Orthorhombic CuFeCl4 from first principles

This crystal was derived from CuFeF4 (Cmmm; itself made from MnF2 by substitution) by replacing F by Cl.

How was it computed?
Structure relaxed by PBEsol in the program Quantum ESPRESSO.

Computing times, on virtual CPUs of a shared server
Method | k-points | One run
PBEsol (Quantum ESPRESSO) | 6×6×9 | 98 s on 8 CPUs
One run is the wall time to compute the 6-atom cell from scratch, at fixed geometry with those k-points, plus any analysis of its bands, orbitals and charges, which differs between methods.

The density of states is a broadened average over interpolated bands, and can be 20% or more from the value at the Fermi level itself. PBEsol often misses the gap of magnetic compounds like this one. The spins were started parallel, and another order may lie lower.

What does the calculation predict?
Formation energy (eV/atom): PBEsol gives −0.684
Spin moment per atom (μB): PBEsol gives 0.74
Volume per atom (Å³): PBEsol gives 20.03
Density of states at E_F (states/eV per atom): PBEsol gives 0.67

It has no band gap in PBEsol, and the states at the Fermi level are mainly Fe d, Cl p and Cu d. Local-orbital PBE in the program SIESTA disagrees on the volume per atom, giving 21.98 Å³.

Where are the atoms?
data_CuFeCl4
_symmetry_space_group_name_H-M 'Cmmm'
_symmetry_Int_Tables_number 65
_cell_length_a 7.905
_cell_length_b 8.813
_cell_length_c 3.45
_cell_angle_alpha 90
_cell_angle_beta 90
_cell_angle_gamma 90
loop_
_atom_site_label
_atom_site_fract_x
_atom_site_fract_y
_atom_site_fract_z
Cl1 0 0.314 0
Cl2 0.1953 0 0.5
Fe1 0 0.5 0.5
Cu1 0 0 0